Relaxed structures: BaSnO3

The amount of V in BaSnO3 was varied, by putting it in place of one Sn atom in cells of 35 and 20 atoms. In each cell the atoms and the lattice relaxed.

V substituting for Sn in BaSnO3 (Pm-3m), 14.3% V, spin-polarized, relaxed in PBEsol (VASP):
{"group": "R-3", "cell": {"a": 15.335, "c": 7.099}, "sites": [["Ba", "3b", 0, 0, 0.5], ["Ba", "18f", 0.0471, 0.8113, 0.1654], ["O", "9d", 0, 0.5, 0.5], ["O", "18f", 0.023, 0.9089, 0.841], ["O", "18f", 0.0245, 0.4064, 0.8314], ["O", "18f", 0.0705, 0.2124, 0.5014], ["Sn", "18f", 0.0469, 0.8104, 0.6693], ["V", "3a", 0, 0, 0]]}

V substituting for Sn in BaSnO3 (Pm-3m), 25% V, spin-polarized, relaxed in PBEsol (VASP):
{"group": "Im-3m", "cell": {"a": 8.151}, "sites": [["Ba", "8c", 0.25, 0.25, 0.25], ["O", "12d", 0, 0.25, 0.5], ["O", "12e", 0, 0, 0.2415], ["Sn", "6b", 0, 0, 0.5], ["V", "2a", 0, 0, 0]]}

V substituting for Sn in BaSnO3 (Pm-3m), 25% V, spin-polarized, relaxed in RPBE (GPAW):
{"group": "Im-3m", "cell": {"a": 8.341}, "sites": [["Ba", "8c", 0.25, 0.25, 0.25], ["O", "12d", 0, 0.25, 0.5], ["O", "12e", 0, 0, 0.2427], ["Sn", "6b", 0, 0, 0.5], ["V", "2a", 0, 0, 0]]}
